Relaxed structures: CuSnZnMnSe4

In CuSnZnMnSe4, a fraction x of the Cu atoms was replaced by Ag. Every composition used one cell of 16 atoms with 2 of these sites, and the atoms and the lattice relaxed.

CuSnZnMnSe4 (C2), spin-polarized, relaxed in PBEsol:
{"group": "C2", "cell": {"a": 8.151, "b": 11.556, "c": 5.768, "beta": 134.91}, "sites": [["Cu", "2a", 0, 0.0004, 0], ["Mn", "2b", 0, 0.2499, 0.5], ["Se", "4c", 0.2242, 0.868, 0.4486], ["Se", "4c", 0.2258, 0.1322, 0.0005], ["Sn", "2a", 0, 0.4993, 0], ["Zn", "2b", 0, 0.7499, 0.5]]}

CuSnZnMnSe4 (C2), spin-polarized, relaxed in HSE06:
{"group": "C2", "cell": {"a": 8.305, "b": 11.832, "c": 5.874, "beta": 134.99}, "sites": [["Cu", "2a", 0, 0, 0], ["Mn", "2b", 0, 0.25, 0.5], ["Se", "4c", 0.2252, 0.8699, 0.9902], ["Se", "4c", 0.2349, 0.1301, 0.46], ["Sn", "2a", 0, 0.5001, 0], ["Zn", "2b", 0, 0.75, 0.5]]}

CuAgSn2Zn2Mn2Se8 (C2), spin-polarized, relaxed in HSE06:
{"group": "C2", "cell": {"a": 8.388, "b": 11.938, "c": 8.408, "beta": 90.06}, "sites": [["Ag", "2a", 0, 0.9955, 0], ["Cu", "2b", 0, 0.5042, 0.5], ["Mn", "4c", 0.2491, 0.7503, 0.2557], ["Se", "4c", 0.0048, 0.1328, 0.2491], ["Se", "4c", 0.0051, 0.6331, 0.7258], ["Se", "4c", 0.2278, 0.3747, 0.4957], ["Se", "4c", 0.2488, 0.859, 0.994], ["Sn", "2a", 0, 0.5031, 0], ["Sn", "2b", 0, 0.997, 0.5], ["Zn", "4c", 0.2493, 0.7501, 0.7419]]}

AgSnZnMnSe4 (C2), spin-polarized, relaxed in PBEsol:
{"group": "C2", "cell": {"a": 8.264, "b": 11.982, "c": 5.844, "beta": 134.99}, "sites": [["Ag", "2a", 0, 0, 0], ["Mn", "2b", 0, 0.2499, 0.5], ["Se", "4c", 0.2415, 0.1389, 0.9995], ["Se", "4c", 0.242, 0.8612, 0.4834], ["Sn", "2a", 0, 0.5, 0], ["Zn", "2b", 0, 0.75, 0.5]]}

AgSnZnMnSe4 (started in C2), spin-polarized, relaxed in HSE06:
{"group": "I-4", "cell": {"a": 5.983, "c": 12.146}, "sites": [["Ag", "2b", 0, 0, 0.5], ["Mn", "2c", 0, 0.5, 0.25], ["Se", "8g", 0.2412, 0.7492, 0.6365], ["Sn", "2a", 0, 0, 0], ["Zn", "2d", 0, 0.5, 0.75]]}
